Relaxed structures: Pb4CdSnTe6

In Pb4CdSnTe6, every Te atom was replaced by S or Se. Each began in the structure of Pb4CdSnTe6, and the atoms and the lattice relaxed within its symmetry.

Pb4CdSnTe6 (P-3m1), relaxed in HSE06 (our DFT code):
{"group": "P-3m1", "cell": {"a": 4.537, "c": 22.212}, "sites": [["Cd", "1a", 0, 0, 0], ["Pb", "2d", "1/3", "2/3", 0.1604], ["Pb", "2d", "1/3", "2/3", 0.668], ["Sn", "1b", 0, 0, 0.5], ["Te", "2c", 0, 0, 0.2465], ["Te", "2d", "1/3", "2/3", 0.419], ["Te", "2d", "1/3", "2/3", 0.9266]]}

Pb4CdSnTe6 (P-3m1), relaxed in PBEsol (our DFT code):
{"group": "P-3m1", "cell": {"a": 4.486, "c": 21.948}, "sites": [["Cd", "1a", 0, 0, 0], ["Pb", "2d", "1/3", "2/3", 0.16], ["Pb", "2d", "1/3", "2/3", 0.6683], ["Sn", "1b", 0, 0, 0.5], ["Te", "2c", 0, 0, 0.2463], ["Te", "2d", "1/3", "2/3", 0.419], ["Te", "2d", "1/3", "2/3", 0.9271]]}

Pb4CdSnTe6 (P-3m1), relaxed in r2SCAN (our DFT code):
{"group": "P-3m1", "cell": {"a": 4.547, "c": 22.276}, "sites": [["Cd", "1a", 0, 0, 0], ["Pb", "2d", "1/3", "2/3", 0.1604], ["Pb", "2d", "1/3", "2/3", 0.668], ["Sn", "1b", 0, 0, 0.5], ["Te", "2c", 0, 0, 0.2466], ["Te", "2d", "1/3", "2/3", 0.419], ["Te", "2d", "1/3", "2/3", 0.9265]]}

Pb4CdSnTe6 (P-3m1), relaxed in N12 (VASP):
{"group": "P-3m1", "cell": {"a": 4.514, "c": 22.085}, "sites": [["Cd", "1a", 0, 0, 0], ["Pb", "2d", "1/3", "2/3", 0.1601], ["Pb", "2d", "1/3", "2/3", 0.668], ["Sn", "1b", 0, 0, 0.5], ["Te", "2c", 0, 0, 0.2465], ["Te", "2d", "1/3", "2/3", 0.4193], ["Te", "2d", "1/3", "2/3", 0.927]]}

Pb4CdSnS6 (P-3m1), relaxed in PBEsol (our DFT code):
{"group": "P-3m1", "cell": {"a": 4.097, "c": 20.041}, "sites": [["Cd", "1a", 0, 0, 0], ["Pb", "2d", "1/3", "2/3", 0.1582], ["Pb", "2d", "1/3", "2/3", 0.6687], ["S", "2c", 0, 0, 0.2448], ["S", "2d", "1/3", "2/3", 0.4188], ["S", "2d", "1/3", "2/3", 0.9296], ["Sn", "1b", 0, 0, 0.5]]}

Pb4CdSnS6 (P-3m1), relaxed in r2SCAN (our DFT code):
{"group": "P-3m1", "cell": {"a": 4.142, "c": 20.322}, "sites": [["Cd", "1a", 0, 0, 0], ["Pb", "2d", "1/3", "2/3", 0.1584], ["Pb", "2d", "1/3", "2/3", 0.6686], ["S", "2c", 0, 0, 0.245], ["S", "2d", "1/3", "2/3", 0.4187], ["S", "2d", "1/3", "2/3", 0.9292], ["Sn", "1b", 0, 0, 0.5]]}

Pb4CdSnS6 (P-3m1), relaxed in N12 (VASP):
{"group": "P-3m1", "cell": {"a": 4.115, "c": 20.143}, "sites": [["Cd", "1a", 0, 0, 0], ["Pb", "2d", "1/3", "2/3", 0.1582], ["Pb", "2d", "1/3", "2/3", 0.6687], ["S", "2c", 0, 0, 0.2448], ["S", "2d", "1/3", "2/3", 0.4186], ["S", "2d", "1/3", "2/3", 0.9292], ["Sn", "1b", 0, 0, 0.5]]}

Pb4CdSnSe6 (P-3m1), relaxed in PBEsol (our DFT code):
{"group": "P-3m1", "cell": {"a": 4.244, "c": 20.744}, "sites": [["Cd", "1a", 0, 0, 0], ["Pb", "2d", "1/3", "2/3", 0.1589], ["Pb", "2d", "1/3", "2/3", 0.6686], ["Se", "2c", 0, 0, 0.2452], ["Se", "2d", "1/3", "2/3", 0.4187], ["Se", "2d", "1/3", "2/3", 0.9289], ["Sn", "1b", 0, 0, 0.5]]}

Pb4CdSnSe6 (P-3m1), relaxed in r2SCAN (our DFT code):
{"group": "P-3m1", "cell": {"a": 4.291, "c": 21.029}, "sites": [["Cd", "1a", 0, 0, 0], ["Pb", "2d", "1/3", "2/3", 0.1591], ["Pb", "2d", "1/3", "2/3", 0.6684], ["Se", "2c", 0, 0, 0.2454], ["Se", "2d", "1/3", "2/3", 0.4186], ["Se", "2d", "1/3", "2/3", 0.9284], ["Sn", "1b", 0, 0, 0.5]]}

Pb4CdSnSe6 (P-3m1), relaxed in N12 (VASP):
{"group": "P-3m1", "cell": {"a": 4.27, "c": 20.876}, "sites": [["Cd", "1a", 0, 0, 0], ["Pb", "2d", "1/3", "2/3", 0.159], ["Pb", "2d", "1/3", "2/3", 0.6684], ["Se", "2c", 0, 0, 0.2454], ["Se", "2d", "1/3", "2/3", 0.4188], ["Se", "2d", "1/3", "2/3", 0.9287], ["Sn", "1b", 0, 0, 0.5]]}
